Computed properties of Hf2ZrMoSi2 (Fmm2)

Hf2ZrMoSi2 was modelled from Hf2ZrTaSi2 (Fmm2; itself made from Ta2Si by substitution) by replacing Ta by Mo.

Our DFT code relaxed the cell in r2SCAN, with our DFT code's soft PAW datasets, plane waves to 500 eV, Gaussian smearing of 0.1 eV. A copy was also relaxed with the hybrid HSE06 (our DFT code).

Computing times, on virtual CPUs of a shared AMD EPYC server
Method | k-points | One run
r2SCAN (our DFT code) | 10×10×10 | 2.5 min on 1 CPU
TM (VASP) | 10×10×10 | not given
r2SCAN+SOC (our DFT code) | 10×10×10 | 2.9 min on 2 CPUs
HSE06 (our DFT code) | 8×8×8 | 56 s on 8 CPUs
PBEsol+DMFT (w2dynamics) | 8×8×8 | not given
One run is the wall time to compute the 6-atom cell from scratch, at fixed geometry with those k-points, plus any analysis of its bands, orbitals and charges, which differs between methods. DMFT's k-points and times are for primitive cells, which can have fewer atoms, and one run covers its bands and all the iterations of its loop.

The plasma energy is the unscreened one, from the bands' slopes on the Fermi surface, which was sampled on a fine grid of its own, and not on the k-mesh. It is not the plasmon's energy, which is shifted by transitions between bands. Among metals that have been measured, Drude fits to optical data mostly come within 10% of such values for simple and noble metals. They are up to about 40% lower for transition metals and their compounds, and lower still for strongly correlated ones. The mean over directions is a root mean square. Spin-orbit coupling can matter with Hf: in tests on metals with 5d elements, it lowered the plasma energy by 5% typically and 17% at most. The resistivity is only the part that phonons cause in a perfect, ordered crystal, by the Boltzmann equation with harmonic phonons and no thermal expansion. In tests, half of 74 compounds measured 1.1 to 2 times r2SCAN's value, or 1.2 to 2.1 times PBEsol's, in part from their defects. A quarter measured more, carbides often several times as much, and a few about a third less than was computed. Spin-orbit coupling is left out, and can matter with Hf: in tests with Ta, W, Re, Ir and Pt, leaving it out put the resistivity 4 to 36% low. The mean over directions is the inverse of the mean conductivity, and is near a polycrystal's value. HSE06 tends to make a metal's bands too wide and its moments too large, so a GGA is often nearer to measurement.

{"space_group": "Fmm2 (No. 42)", "abc_angstrom": [5.182, 8.872, 9.14], "angles": [90, 90, 90], "sites": [["Si", "8b", 0.25, 0.25, 0.2528], ["Zr", "4a", 0, 0, 0.1541], ["Hf", "8c", 0, 0.3374, 0.0003], ["Mo", "4a", 0, 0, 0.8396]]}

Property | Method and value
Formation energy (eV/atom) | r2SCAN gives −0.644, HSE06 gives −0.653
Volume per atom (Å³) | r2SCAN gives 17.51, HSE06 gives 17.47
Resistivity from phonons at 300 K (mean over directions), in μΩ cm | r2SCAN gives 43.8
Drude plasma energy (mean over directions), in eV | r2SCAN gives 3.60

It has no band gap in r2SCAN, and the states at the Fermi level are mainly Hf d and Mo d. It has none in HSE06 either. Dynamical mean-field theory (PBEsol+DMFT in w2dynamics; U = 3.2 eV and J = 0.53 eV on Mo d) describes the paramagnet at 600 K. Such results depend on U and J. The paramagnet is a Fermi liquid. It has a mass enhancement of 1.0 and no large unscreened d moment.

At 0 K, r2SCAN finds no imaginary vibration in a supercell of 48 atoms.